Computed properties of B2TaNbO8 (I-4m2)

This crystal was modelled from BNbO4 (I41/amd) by replacing 50% of the Nb by Ta in an ordered pattern.

PBEsol: plane-wave DFT (Quantum ESPRESSO), gave the structure
HSEsol: hybrid DFT (VASP), at the PBEsol geometry
MACE-MPA-0+D3(BJ): machine-learned potential, relaxed for itself

Computing times, on virtual CPUs of a shared server
Method | k-points | One run
PBEsol (Quantum ESPRESSO) | 6×6×6 | 2.6 min on 2 CPUs
SCAN (VASP) | 6×6×6 | not given
HSEsol (VASP) | 3×3×3 | not given
MACE-MPA-0+D3(BJ) | n/a | under 1 s on 1 CPU
One run is the wall time to compute the 12-atom cell from scratch, at fixed geometry with those k-points, plus any analysis of its bands, orbitals and charges, which differs between methods.

The crystal is tetragonal (I-4m2). Its primitive cell in POSCAR format:
B2TaNbO8
1.0
-3.1112 3.1112 2.739
3.1112 -3.1112 2.739
3.1112 3.1112 -2.739
B O Ta Nb
2 8 1 1
Direct
0.5 0.5 0
0.25 0.75 0.5
0.1457 0.3242 0.8214
0.0746 0.7533 0.6787
0.6758 0.4972 0.8214
0.604 0.9254 0.6787
0.2467 0.9254 0.3213
0.6758 0.8543 0.1786
0.5028 0.3242 0.1786
0.0746 0.396 0.3213
0 0 0
0.75 0.25 0.5

Property | Method and value
Band gap (eV) | PBEsol gives 3.01, HSEsol gives 4.50
Formation energy (eV/atom) | PBEsol gives −2.753, MACE-MPA-0+D3(BJ) gives −2.800
Volume per atom (Å³) | PBEsol gives 8.84, MACE-MPA-0+D3(BJ) gives 8.99
Bulk modulus (GPa) | MACE-MPA-0+D3(BJ) gives 255

In PBEsol the gap is nearly direct; the valence edge is mainly O p; the conduction edge is mainly Nb d.

The measured lattice constant a is 6.219 Å (Demartin et al., 2001; on samples of about this composition whose sites are disordered), while PBEsol gives 6.222 Å for the parent's cell size. The measured lattice constant c is 5.487 Å (Demartin et al., 2001; on samples of about this composition whose sites are disordered), while PBEsol gives 5.478 Å for the parent's cell size.

At 0 K, MACE-MPA-0+D3(BJ) finds no imaginary vibration at the zone centre.